Crystal record: Mg4Rh8AlSi3 (Pm-3m)

Mg4Rh8AlSi3 was derived from MgRh2Si (Fm-3m) by replacing 25% of the Si by Al in an ordered pattern.

How was it computed?
Structure relaxed by r2SCAN in our DFT code. Relaxed separately: the hybrid HSE06 (our DFT code) and PBEsol (our DFT code).

Computing times, on virtual CPUs of a shared Intel Xeon server
Method | k-points | One run
r2SCAN (our DFT code) | 5×5×5 | 53 s on 1 CPU
r2SCAN (VASP) | 5×5×5 | not given
PBEsol (our DFT code) | 5×5×5 | 57 s on 1 CPU
MS-B86bl (VASP) | 5×5×5 | not given
HSE06 (our DFT code) | 5×5×5 | 2.4 min on 6 CPUs
PBEsol+DMFT (w2dynamics) | 6×6×6 | not given
One run is the wall time to compute the 16-atom cell from scratch, at fixed geometry with those k-points, plus any analysis of its bands, orbitals and charges, which differs between methods. DMFT's k-points and times are for primitive cells, which can have fewer atoms, and one run covers its bands and all the iterations of its loop.

HSE06 tends to make a metal's bands too wide and its moments too large, so a GGA is often nearer to measurement. The density of states is a broadened average over interpolated bands, and can be 20% or more from the value at the Fermi level itself.

Where are the atoms?
data_Mg4Rh8AlSi3
_symmetry_space_group_name_H-M 'Pm-3m'
_symmetry_Int_Tables_number 221
_cell_length_a 5.969
_cell_length_b 5.969
_cell_length_c 5.969
_cell_angle_alpha 90
_cell_angle_beta 90
_cell_angle_gamma 90
loop_
_atom_site_label
_atom_site_fract_x
_atom_site_fract_y
_atom_site_fract_z
Mg1 0 0 0
Mg2 0 0.5 0.5
Al1 0.5 0.5 0.5
Si1 0 0 0.5
Rh1 0.247 0.247 0.247

What does the calculation predict?
Formation energy (eV/atom): r2SCAN gives −0.849, HSE06 gives −1.030, PBEsol gives −0.813
Volume per atom (Å³): r2SCAN gives 13.29, HSE06 gives 13.18, PBEsol gives 13.21
Bulk modulus (GPa): PBEsol gives 193
Density of states within 0.4 eV of E_F (states/eV per atom): r2SCAN gives 0.22, HSE06 gives 0.14, PBEsol gives 0.24
Shear modulus (GPa): PBEsol gives 98
Debye temperature from elasticity (K): PBEsol gives 489

It has no band gap in r2SCAN, and the states at the Fermi level are mainly Rh d. It has none in HSE06 either. Dynamical mean-field theory (PBEsol+DMFT in w2dynamics; U = 4.5 eV and J = 0.67 eV on Rh d) describes the paramagnet at 600 K. Such results depend on U and J. The paramagnet is a Fermi liquid. It has a mass enhancement of 1.1 and no large unscreened d moment.

What is known of its stability?
At 0 K, PBEsol finds no imaginary vibration at the zone centre. Its r2SCAN energy of mixing from MgRh2Si and MgRh2Al in the Fm-3m structure is −27 meV/atom.